Relaxed structures: CaY2O4

In CaY2O4, one Y atom in 8 was replaced by Sr or Hf. All runs used one cell of 28 atoms, in which the atoms and the lattice relaxed.

Sr substituting for Y in CaY2O4 (Cmcm), 1 in 8, spin-polarized, relaxed in r2SCAN:
28
Lattice="1.6762 5.5755 0.0287 -6.6628 -0.0127 -0.0546 -3.2387 0.024 10.8083" pbc="T T T"
O -3.27 0.105 0.021
Y -0.02 4.061 0.762
Sr -3.369 4.116 0.876
O -5.126 2.452 1.176
O -1.586 2.502 1.201
Ca -3.296 1.213 2.524
Ca -6.646 1.306 2.69
O 0.065 5.195 2.71
O -3.298 5.332 2.867
O -4.94 2.675 4.195
O -1.538 2.649 4.251
Y -3.244 4.096 4.644
Y -6.58 4.161 4.566
O -3.246 0.01 5.457
O -4.944 5.565 5.478
Y -4.922 1.458 6.155
Y -1.625 1.489 6.264
O -3.298 2.955 6.637
O -6.594 2.977 6.709
O -4.95 0.38 8.046
Ca -4.897 4.365 8.003
O -8.244 0.349 8.07
Ca -1.612 4.403 8.224
O -6.599 2.957 9.32
O -3.222 2.993 9.56
Y -8.276 1.42 9.987
Y -4.889 1.476 9.967
O -1.656 5.561 10.621

Sr substituting for Y in CaY2O4 (Cmcm), 1 in 8, spin-polarized, relaxed in PBEsol:
28
Lattice="1.6615 5.5334 0.0246 -6.6188 -0.0082 -0.0586 -3.2104 0.0163 10.7462" pbc="T T T"
Y -0.064 4.038 0.754
Sr -3.384 4.048 0.869
O -5.156 2.419 1.177
O -1.599 2.45 1.211
Ca -6.609 1.281 2.645
Ca -3.249 1.231 2.696
O 0.06 5.152 2.672
O -3.263 5.303 2.841
O -4.829 2.664 4.134
O -1.537 2.637 4.187
Y -6.503 4.116 4.539
Y -3.189 4.11 4.632
O -3.19 0.072 5.321
O -6.548 0.029 5.367
Y -4.867 1.488 6.122
Y -1.562 1.502 6.211
O -6.513 2.965 6.55
O -3.236 2.96 6.611
O -8.2 0.347 8.001
O -4.898 0.366 7.98
Ca -4.883 4.329 8.044
Ca -1.586 4.341 8.234
O -6.587 2.897 9.387
O -3.227 2.951 9.494
Y -8.219 1.402 9.932
Y -4.904 1.458 9.908
O -6.492 0.027 10.647
O -1.676 5.486 10.556

Sr substituting for Y in CaY2O4 (Cmcm), 1 in 8, spin-polarized, relaxed in r2SCAN+D3(BJ):
28
Lattice="1.6695 5.5572 0.0231 -6.6387 -0.0119 -0.0494 -3.2351 0.0162 10.7605" pbc="T T T"
O -3.263 0.079 -0.011
Y -0.024 4.045 0.757
Sr -3.358 4.095 0.871
O -5.108 2.437 1.179
O -1.585 2.483 1.201
Ca -3.287 1.228 2.557
Ca -6.627 1.298 2.678
O 0.056 5.179 2.693
O -3.286 5.316 2.846
O -1.543 2.636 4.219
O -4.915 2.661 4.167
Y -6.558 4.142 4.546
Y -3.234 4.09 4.625
O -3.236 0.016 5.42
O -4.928 5.556 5.437
Y -4.904 1.459 6.131
Y -1.616 1.484 6.233
O -3.281 2.952 6.613
O -6.57 2.973 6.674
O -8.222 0.34 8.034
O -4.934 0.373 8.007
Ca -4.884 4.345 7.995
Ca -1.614 4.374 8.179
O -6.588 2.943 9.292
O -3.225 2.974 9.511
Y -8.258 1.402 9.949
Y -4.884 1.459 9.926
O -1.661 5.529 10.575

Sr substituting for Y in CaY2O4 (Cmcm), 1 in 8, spin-polarized, relaxed in HSE06:
28
Lattice="1.6762 5.5724 0.0355 -6.6609 -0.0132 -0.0632 -3.2238 0.033 10.8029" pbc="T T T"
O -3.273 0.114 0.019
Y -0.021 4.047 0.76
Sr -3.374 4.124 0.903
O -5.12 2.458 1.154
O -1.599 2.514 1.178
Ca -3.294 1.192 2.488
Ca -6.637 1.302 2.688
O 0.069 5.187 2.709
O -3.296 5.335 2.879
O -4.937 2.694 4.217
O -1.517 2.665 4.273
Y -3.233 4.098 4.643
Y -6.57 4.17 4.557
O -4.937 5.564 5.497
O -1.558 5.58 5.514
Y -4.909 1.467 6.153
Y -1.616 1.496 6.268
O -3.288 2.951 6.629
O -6.587 2.963 6.763
O -4.934 0.391 8.043
Ca -4.882 4.388 7.968
O -8.236 0.358 8.063
Ca -1.606 4.415 8.191
O -6.58 2.952 9.237
O -3.204 2.984 9.565
Y -8.274 1.416 9.972
Y -4.864 1.472 9.96
O -1.639 5.571 10.628

Hf substituting for Y in CaY2O4 (Cmcm), 1 in 8, relaxed in r2SCAN:
28
Lattice="1.6406 5.4541 -0.0128 -6.5534 -0.0027 -0.006 -3.2668 -0.0297 10.8205" pbc="T T T"
O -4.844 5.412 0.043
O -1.712 5.389 0.022
Hf -3.279 4.02 0.736
Y -0.002 4.024 0.807
O -4.788 2.596 1.217
O -1.772 2.588 1.222
O -3.271 4.987 2.545
Ca -3.279 1.251 2.653
O -0.005 5.099 2.702
Ca -6.548 1.191 2.77
O -4.909 2.477 4.149
O -1.616 2.496 4.149
Y -6.542 3.997 4.594
Y -3.261 3.98 4.561
O -6.528 0.014 5.312
O -1.641 5.428 5.387
Y -4.905 1.415 6.216
Y -1.629 1.421 6.2
O -3.267 2.929 6.611
O -6.545 2.92 6.651
O -8.174 0.349 8.105
O -4.919 0.347 8.142
Ca -1.631 4.191 8.097
Ca -4.905 4.169 8.162
O -3.281 2.913 9.601
O -6.538 3.003 9.657
Y -8.184 1.397 10.02
Y -4.906 1.382 10.055

Hf substituting for Y in CaY2O4 (Cmcm), 1 in 8, relaxed in PBEsol:
28
Lattice="1.6317 5.4231 -0.0121 -6.517 -0.0029 -0.0059 -3.2488 -0.0283 10.7489" pbc="T T T"
O -4.821 5.382 0.04
O -1.697 5.358 0.02
Hf -3.26 3.996 0.731
Y -0.001 3.999 0.802
O -4.764 2.578 1.214
O -1.757 2.572 1.22
O -3.252 4.965 2.533
Ca -3.26 1.242 2.641
O -0.005 5.074 2.683
Ca -6.511 1.182 2.753
O -4.882 2.467 4.12
O -1.609 2.485 4.119
Y -3.244 3.959 4.535
Y -6.507 3.974 4.564
O -6.493 0.017 5.275
O -1.632 5.398 5.352
Y -4.879 1.409 6.174
Y -1.622 1.415 6.158
O -6.51 2.903 6.609
O -3.25 2.912 6.571
Ca -1.621 4.172 8.043
O -8.129 0.343 8.052
O -4.891 0.341 8.087
Ca -4.877 4.149 8.107
O -3.263 2.895 9.535
O -6.501 2.982 9.586
Y -8.138 1.39 9.954
Y -4.878 1.375 9.989

Hf substituting for Y in CaY2O4 (Cmcm), 1 in 8, relaxed in r2SCAN+D3(BJ):
28
Lattice="1.6347 5.4384 -0.0115 -6.5303 -0.0025 -0.0061 -3.2551 -0.0271 10.7754" pbc="T T T"
O -4.828 5.401 0.049
O -1.705 5.373 0.023
Hf -3.267 4.008 0.736
Y -0.002 4.013 0.805
O -4.774 2.585 1.218
O -1.762 2.577 1.224
O -3.259 4.977 2.537
Ca -6.524 1.197 2.743
Ca -3.267 1.249 2.653
O -0.002 5.088 2.691
O -4.893 2.467 4.128
O -1.612 2.487 4.127
Y -3.252 3.972 4.543
Y -6.519 3.986 4.575
O -6.506 0.011 5.298
O -1.636 5.415 5.362
Y -4.889 1.412 6.191
Y -1.625 1.417 6.173
O -6.523 2.916 6.629
O -3.256 2.926 6.589
O -8.147 0.347 8.071
O -4.9 0.345 8.109
Ca -4.888 4.157 8.121
Ca -1.626 4.176 8.063
O -3.268 2.91 9.556
O -6.515 3 9.614
Y -8.154 1.396 9.977
Y -4.888 1.381 10.013
